Relaxed structures: IrCo2CuAl4

In IrCo2CuAl4, one Cu atom in 4 was replaced by Fe, Ag or Au. All runs used one cell of 32 atoms, in which the atoms and the lattice relaxed.

IrCo2CuAl4 (R-3m), relaxed in PBEsol (VASP):
{"group": "R-3m", "cell": {"a": 4.109, "c": 20.143}, "sites": [["Al", "6c", 0, 0, 0.1239], ["Al", "6c", 0, 0, 0.3737], ["Co", "6c", 0, 0, 0.2492], ["Cu", "3a", 0, 0, 0], ["Ir", "3b", 0, 0, 0.5]]}

Fe substituting for Cu in IrCo2CuAl4 (R-3m), 1 in 4, relaxed in PBEsol (VASP):
{"group": "R-3m", "cell": {"a": 8.196, "c": 20.08}, "sites": [["Al", "6c", 0, 0, 0.1218], ["Al", "6c", 0, 0, 0.373], ["Al", "18h", 0.0011, 0.5005, 0.8761], ["Al", "18h", 0.0056, 0.5028, 0.6266], ["Co", "6c", 0, 0, 0.2491], ["Co", "18h", 0.0004, 0.5002, 0.2497], ["Cu", "9e", 0, 0.5, 0], ["Fe", "3a", 0, 0, 0], ["Ir", "3b", 0, 0, 0.5], ["Ir", "9d", 0, 0.5, 0.5]]}

Ag substituting for Cu in IrCo2CuAl4 (R-3m), 1 in 4, relaxed in PBEsol (VASP):
{"group": "R-3m", "cell": {"a": 8.256, "c": 20.239}, "sites": [["Ag", "3a", 0, 0, 0], ["Al", "6c", 0, 0, 0.1272], ["Al", "6c", 0, 0, 0.374], ["Al", "18h", 0.0009, 0.5005, 0.1241], ["Al", "18h", 0.0101, 0.5051, 0.3747], ["Co", "6c", 0, 0, 0.2485], ["Co", "18h", 0.0001, 0.5, 0.7508], ["Cu", "9e", 0, 0.5, 0], ["Ir", "3b", 0, 0, 0.5], ["Ir", "9d", 0, 0.5, 0.5]]}

Au substituting for Cu in IrCo2CuAl4 (R-3m), 1 in 4, spin-polarized, relaxed in PBEsol (VASP):
{"group": "R-3m", "cell": {"a": 8.256, "c": 20.244}, "sites": [["Al", "6c", 0, 0, 0.1276], ["Al", "6c", 0, 0, 0.3739], ["Al", "18h", 0.0009, 0.5004, 0.1241], ["Al", "18h", 0.0117, 0.5058, 0.375], ["Au", "3a", 0, 0, 0], ["Co", "6c", 0, 0, 0.2484], ["Co", "18h", 0.001, 0.5005, 0.7505], ["Cu", "9e", 0, 0.5, 0], ["Ir", "3b", 0, 0, 0.5], ["Ir", "9d", 0, 0.5, 0.5]]}
